Relaxed structures: Al2C

In Al2C, every C atom was replaced by B or Ge. Each began in the structure of Al2C, and the atoms and the lattice relaxed within its symmetry.

Al2C (P63/mmc), relaxed in r2SCAN+D3(BJ) (our DFT code):
{"group": "P6_3/mmc", "cell": {"a": 3.108, "c": 9.294}, "sites": [["Al", "4f", "1/3", "2/3", 0.1098], ["C", "2a", 0, 0, 0]]}

Al2C (P63/mmc), relaxed in rVV10 (our DFT code):
{"group": "P6_3/mmc", "cell": {"a": 3.152, "c": 9.356}, "sites": [["Al", "4f", "1/3", "2/3", 0.1102], ["C", "2a", 0, 0, 0]]}

Al2C (P63/mmc), relaxed in PBEsol+D3 (GPAW):
{"group": "P6_3/mmc", "cell": {"a": 3.105, "c": 9.315}, "sites": [["Al", "4f", "1/3", "2/3", 0.1104], ["C", "2a", 0, 0, 0]]}

Al2C (P63/mmc), relaxed in SCAN+rVV10 (VASP):
{"group": "P6_3/mmc", "cell": {"a": 3.108, "c": 9.301}, "sites": [["Al", "4f", "1/3", "2/3", 0.1097], ["C", "2a", 0, 0, 0]]}

Al2C (P63/mmc), relaxed in HSE06+D3(BJ) (our DFT code):
{"group": "P6_3/mmc", "cell": {"a": 3.079, "c": 9.239}, "sites": [["Al", "4f", "1/3", "2/3", 0.1103], ["C", "2a", 0, 0, 0]]}

Al2C (P63/mmc), relaxed in rev-vdW-DF2 (CP2K):
{"group": "P6_3/mmc", "cell": {"a": 3.127, "c": 9.346}, "sites": [["Al", "4f", "1/3", "2/3", 0.1102], ["C", "2a", 0, 0, 0]]}

Al2B (P63/mmc), relaxed in r2SCAN+D3(BJ) (our DFT code):
{"group": "P6_3/mmc", "cell": {"a": 3.427, "c": 9.024}, "sites": [["Al", "4f", "1/3", "2/3", 0.1029], ["B", "2a", 0, 0, 0]]}

Al2B (P63/mmc), relaxed in rVV10 (our DFT code):
{"group": "P6_3/mmc", "cell": {"a": 3.462, "c": 9.093}, "sites": [["Al", "4f", "1/3", "2/3", 0.1031], ["B", "2a", 0, 0, 0]]}

Al2B (P63/mmc), relaxed in SCAN+rVV10 (VASP):
{"group": "P6_3/mmc", "cell": {"a": 3.438, "c": 9.015}, "sites": [["Al", "4f", "1/3", "2/3", 0.1021], ["B", "2a", 0, 0, 0]]}

Al2B (P63/mmc), relaxed in HSE06+D3(BJ) (our DFT code):
{"group": "P6_3/mmc", "cell": {"a": 3.333, "c": 9.216}, "sites": [["Al", "4f", "1/3", "2/3", 0.1082], ["B", "2a", 0, 0, 0]]}

Al2B (P63/mmc), relaxed in rev-vdW-DF2 (CP2K):
{"group": "P6_3/mmc", "cell": {"a": 3.432, "c": 9.137}, "sites": [["Al", "4f", "1/3", "2/3", 0.1051], ["B", "2a", 0, 0, 0]]}

Al2Ge (P63/mmc), unstable to distortion according to a learned potential, relaxed in r2SCAN+D3(BJ) (our DFT code):
{"group": "P6_3/mmc", "cell": {"a": 3.93, "c": 9.807}, "sites": [["Al", "4f", "1/3", "2/3", 0.1184], ["Ge", "2a", 0, 0, 0]]}

Al2Ge (P63/mmc), unstable to distortion according to a learned potential, relaxed in rVV10 (our DFT code):
{"group": "P6_3/mmc", "cell": {"a": 4.043, "c": 9.879}, "sites": [["Al", "4f", "1/3", "2/3", 0.1178], ["Ge", "2a", 0, 0, 0]]}

Al2Ge (P63/mmc), unstable to distortion according to a learned potential, relaxed in PBEsol+D3 (GPAW):
{"group": "P6_3/mmc", "cell": {"a": 3.963, "c": 9.687}, "sites": [["Al", "4f", "1/3", "2/3", 0.1174], ["Ge", "2a", 0, 0, 0]]}

Al2Ge (P63/mmc), unstable to distortion according to a learned potential, relaxed in SCAN+rVV10 (VASP):
{"group": "P6_3/mmc", "cell": {"a": 3.936, "c": 9.817}, "sites": [["Al", "4f", "1/3", "2/3", 0.1182], ["Ge", "2a", 0, 0, 0]]}

Al2Ge (P63/mmc), unstable to distortion according to a learned potential, relaxed in HSE06+D3(BJ) (our DFT code):
{"group": "P6_3/mmc", "cell": {"a": 3.9, "c": 9.743}, "sites": [["Al", "4f", "1/3", "2/3", 0.119], ["Ge", "2a", 0, 0, 0]]}

Al2Ge (P63/mmc), unstable to distortion according to a learned potential, relaxed in rev-vdW-DF2 (CP2K):
{"group": "P6_3/mmc", "cell": {"a": 4.017, "c": 9.902}, "sites": [["Al", "4f", "1/3", "2/3", 0.1187], ["Ge", "2a", 0, 0, 0]]}

Al2B (P63/mmc), held on the lattice of Al2C, relaxed in r2SCAN+D3(BJ) (our DFT code):
{"group": "P6_3/mmc", "cell": {"a": 3.108, "c": 9.295}, "sites": [["Al", "4f", "1/3", "2/3", 0.1149], ["B", "2a", 0, 0, 0]]}

Al2B (P63/mmc), held on the lattice of Al2C, relaxed in rVV10 (our DFT code):
{"group": "P6_3/mmc", "cell": {"a": 3.152, "c": 9.356}, "sites": [["Al", "4f", "1/3", "2/3", 0.1146], ["B", "2a", 0, 0, 0]]}

Al2B (P63/mmc), held on the lattice of Al2C, relaxed in SCAN+rVV10 (VASP):
{"group": "P6_3/mmc", "cell": {"a": 3.108, "c": 9.301}, "sites": [["Al", "4f", "1/3", "2/3", 0.1153], ["B", "2a", 0, 0, 0]]}

Al2B (P63/mmc), held on the lattice of Al2C, relaxed in HSE06+D3(BJ) (our DFT code):
{"group": "P6_3/mmc", "cell": {"a": 3.079, "c": 9.239}, "sites": [["Al", "4f", "1/3", "2/3", 0.1154], ["B", "2a", 0, 0, 0]]}

Al2B (P63/mmc), held on the lattice of Al2C, relaxed in rev-vdW-DF2 (CP2K):
{"group": "P6_3/mmc", "cell": {"a": 3.127, "c": 9.345}, "sites": [["Al", "4f", "1/3", "2/3", 0.1155], ["B", "2a", 0, 0, 0]]}
